Relaxed structures: NbPdGa

Films of NbPdGa with (110) faces were cut to different thicknesses. Each has the bulk's composition, and bare surfaces. The in-plane lattice was held at the bulk's, and all atoms relaxed.

NbPdGa (I4mm), relaxed in PBEsol:
{"group": "I4mm", "cell": {"a": 2.892, "c": 10.922}, "sites": [["Ga", "2a", 0, 0, 0.33], ["Nb", "2a", 0, 0, 0.0003], ["Pd", "2a", 0, 0, 0.6822]]}

The (110) surface of NbPdGa (I4mm), 6.1 Å film, relaxed in r2SCAN:
9
Lattice="5.8755 0.0053 0 -1.4415 3.8497 0 0 0 17.0894" pbc="T T F"
Ga 1.777 0.665 6.243
Pd 2.484 3.125 6.564
Nb 5.123 1.918 6.707
Nb 0.085 0.032 8.545
Pd 3.267 1.223 8.545
Ga 1.104 2.608 8.545
Nb 5.123 1.918 10.382
Pd 2.484 3.125 10.525
Ga 1.777 0.665 10.846

The (110) surface of NbPdGa (I4mm), 6.1 Å film, relaxed in PBEsol:
9
Lattice="5.8312 0.0001 0 -1.434 3.8298 0 0 0 17.0894" pbc="T T F"
Ga 1.768 0.662 6.252
Pd 2.477 3.111 6.58
Nb 5.072 1.899 6.715
Nb 0.078 0.029 8.545
Pd 3.239 1.213 8.545
Ga 1.083 2.589 8.545
Nb 5.072 1.899 10.374
Pd 2.477 3.111 10.509
Ga 1.768 0.662 10.837

The (110) surface of NbPdGa (I4mm), 8.2 Å film, relaxed in r2SCAN:
12
Lattice="5.8755 0.0053 0 -1.4415 3.8497 0 0 0 19.1341" pbc="T T F"
Ga 1.797 0.673 6.269
Nb 5.149 1.928 6.617
Pd 2.473 3.121 6.584
Nb 0.014 0.005 8.499
Pd 3.279 1.228 8.527
Ga 1.053 2.589 8.554
Ga 1.774 0.664 10.58
Nb -0.707 1.93 10.635
Pd 2.558 3.153 10.608
Nb 4.428 3.853 12.517
Pd 3.194 1.196 12.55
Ga 1.076 2.598 12.866

The (110) surface of NbPdGa (I4mm), 8.2 Å film, relaxed in PBEsol:
12
Lattice="5.8312 0.0001 0 -1.434 3.8298 0 0 0 19.1341" pbc="T T F"
Ga 1.788 0.67 6.283
Nb 5.091 1.906 6.628
Pd 2.474 3.11 6.605
Nb 0.008 0.003 8.508
Pd 3.259 1.22 8.541
Ga 1.033 2.57 8.551
Ga 1.75 0.655 10.583
Nb -0.709 1.918 10.626
Pd 2.542 3.135 10.593
Pd 3.191 1.195 12.529
Nb 4.374 3.821 12.506
Ga 1.071 2.584 12.852

The (110) surface of NbPdGa (I4mm), 10.2 Å film, relaxed in r2SCAN:
15
Lattice="5.8755 0.0053 0 -1.4415 3.8497 0 0 0 21.1788" pbc="T T F"
Ga 1.794 0.672 6.249
Nb 5.142 1.925 6.621
Pd 2.474 3.121 6.585
Nb 0.03 0.011 8.494
Pd 3.285 1.23 8.546
Ga 1.054 2.589 8.543
Ga 1.747 0.654 10.589
Nb 5.138 1.924 10.589
Pd 2.547 3.148 10.589
Pd 3.285 1.23 12.633
Ga 1.054 2.589 12.636
Nb 0.03 0.011 12.685
Nb 5.142 1.925 14.558
Pd 2.474 3.121 14.594
Ga 1.794 0.672 14.93

The (110) surface of NbPdGa (I4mm), 10.2 Å film, relaxed in PBEsol:
15
Lattice="5.8312 0.0001 0 -1.434 3.8298 0 0 0 21.1788" pbc="T T F"
Ga 1.784 0.668 6.268
Nb 5.092 1.906 6.638
Pd 2.468 3.108 6.609
Nb 0.025 0.009 8.502
Pd 3.266 1.223 8.562
Ga 1.036 2.571 8.551
Ga 1.727 0.647 10.589
Nb 5.089 1.906 10.589
Pd 2.533 3.132 10.589
Pd 3.266 1.223 12.617
Ga 1.036 2.571 12.627
Nb 0.025 0.009 12.676
Nb 5.092 1.906 14.541
Pd 2.468 3.108 14.569
Ga 1.784 0.668 14.91

The (110) surface of NbPdGa (I4mm), 12.3 Å film, relaxed in r2SCAN:
18
Lattice="5.8755 0.0053 0 -1.4415 3.8497 0 0 0 23.2235" pbc="T T F"
Ga 1.799 0.674 6.243
Nb 5.145 1.927 6.599
Pd 2.475 3.122 6.582
Nb 0.025 0.009 8.482
Pd 3.286 1.23 8.539
Ga 1.052 2.589 8.537
Ga 1.749 0.655 10.581
Nb 5.147 1.927 10.579
Pd 2.547 3.148 10.601
Pd 3.267 1.223 12.622
Ga 1.029 2.58 12.643
Nb 4.426 3.852 12.645
Ga 1.772 0.664 14.687
Nb -0.696 1.934 14.742
Pd 2.565 3.155 14.685
Pd 3.196 1.197 16.641
Nb 4.424 3.851 16.624
Ga 1.078 2.599 16.98

The (110) surface of NbPdGa (I4mm), 12.3 Å film, relaxed in PBEsol:
18
Lattice="5.8312 0.0001 0 -1.434 3.8298 0 0 0 23.2235" pbc="T T F"
Ga 1.788 0.669 6.267
Nb 5.092 1.907 6.624
Pd 2.47 3.108 6.61
Nb 0.021 0.008 8.497
Ga 1.035 2.571 8.549
Pd 3.265 1.223 8.559
Ga 1.73 0.648 10.59
Nb 5.1 1.91 10.58
Pd 2.535 3.132 10.605
Pd 3.252 1.218 12.619
Ga 1.013 2.563 12.634
Nb 4.383 3.825 12.643
Ga 1.752 0.656 14.674
Nb -0.696 1.923 14.727
Pd 2.548 3.138 14.665
Pd 3.187 1.193 16.613
Nb 4.375 3.822 16.6
Ga 1.071 2.584 16.957
